Relaxed structures: Cu3SSe2

In Cu3SSe2, every Cu atom was replaced by Fe, Ni or Zn. Each began in the structure of Cu3SSe2, and the atoms and the lattice relaxed within its symmetry.

Zn3SSe2 (P3m1), unstable to distortion according to a learned potential, relaxed in PBE (VASP):
{"group": "P3m1", "cell": {"a": 4.002, "c": 23.759}, "sites": [["S", "1a", 0, 0, 0.6016], ["S", "1b", "1/3", "2/3", 0.2481], ["Se", "1a", 0, 0, 0.1004], ["Se", "1a", 0, 0, 0.3951], ["Se", "1a", 0, 0, 0.9038], ["Se", "1c", "2/3", "1/3", 0.7523], ["Zn", "1b", "1/3", "2/3", 0.1241], ["Zn", "1b", "1/3", "2/3", 0.3712], ["Zn", "1b", "1/3", "2/3", 0.7789], ["Zn", "1c", "2/3", "1/3", 0.2461], ["Zn", "1c", "2/3", "1/3", 0.604], ["Zn", "1c", "2/3", "1/3", 0.8743]]}

Fe3SSe2 (P3m1), held on the lattice of Cu3SSe2, spin-polarized, relaxed in PBE (VASP):
{"group": "P3m1", "cell": {"a": 3.923, "c": 17.304}, "sites": [["Fe", "1b", "1/3", "2/3", 0.1166], ["Fe", "1b", "1/3", "2/3", 0.3647], ["Fe", "1b", "1/3", "2/3", 0.8064], ["Fe", "1c", "2/3", "1/3", 0.2984], ["Fe", "1c", "2/3", "1/3", 0.5965], ["Fe", "1c", "2/3", "1/3", 0.8697], ["S", "1a", 0, 0, 0.5763], ["S", "1b", "1/3", "2/3", 0.2415], ["Se", "1a", 0, 0, 0.0794], ["Se", "1a", 0, 0, 0.4045], ["Se", "1a", 0, 0, 0.9096], ["Se", "1c", "2/3", "1/3", 0.7364]]}
